Y2VAsO8 (I-4m2)

This crystal was derived from YVO4 (I41/amd) by replacing 50% of the V by As in an ordered pattern.

Structure relaxed by PBEsol in the program VASP. Also run on that structure: the hybrid PBE0 (VASP). Relaxed separately: the machine-learned potential PET-OMAD-S.

Computing times, on virtual CPUs of a shared AMD EPYC server
Method | k-points | One run
PBEsol (VASP) | 6×6×6 | 3.5 min on 1 CPU
MS2 (VASP) | 6×6×6 | 3.7 min on 4 CPUs
PBE0 (VASP) | 3×3×3 | 6.1 min on 6 CPUs
PET-OMAD-S | n/a | under 1 s on 1 CPU
One run is the wall time to compute the 12-atom cell from scratch, at fixed geometry with those k-points, plus any analysis of its bands, orbitals and charges, which differs between methods.

The crystal is tetragonal (I-4m2). Its primitive cell in extended XYZ format, in Å:
12
Lattice="-3.5432 3.5432 3.1366 3.5432 -3.5432 3.1366 3.5432 3.5432 -3.1366" pbc="T T T"
O 4.849 0 0.465
O 0 1.295 2.022
O 3.543 2.248 -1.114
O 2.237 0 0.465
O 3.543 1.306 2.672
O 1.295 0 4.251
O 2.248 3.543 1.114
O 3.543 -1.306 2.672
As 0 0 3.137
V 3.543 0 1.568
Y 0 0 0
Y 0 3.543 1.568

Y has 8 O at 2.28 to 2.42 Å; V has 4 O at 1.71 Å; As has 4 O at 1.71 Å.

At 0 K, PBEsol finds no imaginary vibration at the zone centre.

Band gap (eV): PBEsol gives 3.43, PBE0 gives 5.76
Formation energy (eV/atom): PBEsol gives −2.803
Volume per atom (Å³): PBEsol gives 13.13, PET-OMAD-S gives 13.17
Mean static permittivity: PBEsol gives 10.6
Bulk modulus (GPa): PBEsol gives 137, PET-OMAD-S gives 133
Harmonic-mean electron mass (m_e): PBEsol gives 2.132
Mean electronic permittivity: PBEsol gives 3.97
Shear modulus (GPa): PBEsol gives 54, PET-OMAD-S gives 53
Debye temperature from elasticity (K): PBEsol gives 486, PET-OMAD-S gives 485

In PBEsol the gap is direct; the valence edge is mainly O p; the conduction edge is mainly V d.